Relaxed structures: LiDyPCl

In LiDyPCl, every Dy atom was replaced by Y, La or Er. Each began in the structure of LiDyPCl, and the atoms and the lattice relaxed within its symmetry.

LiLaPCl (R3m), held on the lattice of LiDyPCl, relaxed in PBE+D3(BJ) (VASP):
{"group": "R3m", "cell": {"a": 3.917, "c": 19.069}, "sites": [["Cl", "3a", 0, 0, 0.2442], ["La", "3a", 0, 0, 0.0122], ["Li", "3a", 0, 0, 0.4831], ["P", "3a", 0, 0, 0.7606]]}
